Computed properties of MgHf2Zr2N5 (Cm)

MgHf2Zr2N5 was derived from MgHf4N5 (I4/m) by replacing 50% of the Hf by Zr in an ordered pattern.

The geometry is from r2SCAN (VASP, 520 eV cutoff) under symmetry constraints. Values from the machine-learned potential MACE-MPA-0 follow a separate relaxation.

Computing times, on virtual CPUs of a shared Intel Xeon server
Method | k-points | One run
r2SCAN (VASP) | 8×8×8 | not given
r2SCAN (GPAW) | 8×8×8 | 16 min on 8 CPUs
MS-B86bl (VASP) | 8×8×8 | not given
MACE-MPA-0 | n/a | under 1 s on 1 CPU
One run is the wall time to compute the 10-atom cell from scratch, at fixed geometry with those k-points, plus any analysis of its bands, orbitals and charges, which differs between methods.

The density of states is a broadened average over interpolated bands, and can be 20% or more from the value at the Fermi level itself.

Formation energy (eV/atom): r2SCAN gives −1.907, MACE-MPA-0 gives −1.666
Volume per atom (Å³): r2SCAN gives 11.50, MACE-MPA-0 gives 11.63
Bulk modulus (GPa): MACE-MPA-0 gives 225
Density of states within 0.4 eV of E_F (states/eV per atom): r2SCAN gives 0.21

It has no band gap in r2SCAN, and the states at the Fermi level are mainly Zr d and Hf d.

At 0 K, MACE-MPA-0 finds no imaginary vibration in a supercell of 80 atoms.

The crystal is monoclinic (Cm). Its primitive cell in extended XYZ format, in Å:
10
Lattice="-2.2521 -3.573 -3.5758 -2.2521 3.573 3.5758 2.2521 3.5708 -3.5736" pbc="T T T"
N 0 3.588 -3.531
N 0 5.014 -0.726
N -2.252 -1.449 -2.924
N 0 0.68 -2.108
N -2.252 2.877 -1.425
Mg -2.252 -3.567 -3.575
Hf 0 2.824 -1.451
Hf -2.252 2.133 0.751
Zr -2.252 0.741 -2.147
Zr 0 1.441 -4.309